Relaxed structures: LiBr

Biaxial strain was applied to LiBr in the (10-10) plane. Positive strain is tensile. The atoms and the rest of the lattice relaxed, so that the only stress is the imposed one.

LiBr (P63/mmc), -1% biaxial strain in the (10-10) plane, relaxed in PBE (VASP):
{"group": "Cmcm", "cell": {"a": 3.822, "b": 6.727, "c": 6.39}, "sites": [["Br", "4c", 0, 0.3339, 0.75], ["Li", "4a", 0, 0, 0]]}

LiBr (P63/mmc), -2% biaxial strain in the (10-10) plane, relaxed in PBE (VASP):
{"group": "Cmcm", "cell": {"a": 3.783, "b": 6.77, "c": 6.325}, "sites": [["Br", "4c", 0, 0.3344, 0.75], ["Li", "4a", 0, 0, 0]]}

LiBr (P63/mmc), -3% biaxial strain in the (10-10) plane, relaxed in PBE (VASP):
{"group": "Cmcm", "cell": {"a": 3.744, "b": 6.816, "c": 6.261}, "sites": [["Br", "4c", 0, 0.3348, 0.75], ["Li", "4a", 0, 0, 0]]}

LiBr (P63/mmc), -3% biaxial strain in the (10-10) plane, other dimensions held, relaxed in PBE (VASP):
{"group": "Cmcm", "cell": {"a": 3.744, "b": 6.686, "c": 6.261}, "sites": [["Br", "4c", 0, 0.3337, 0.75], ["Li", "4a", 0, 0, 0]]}
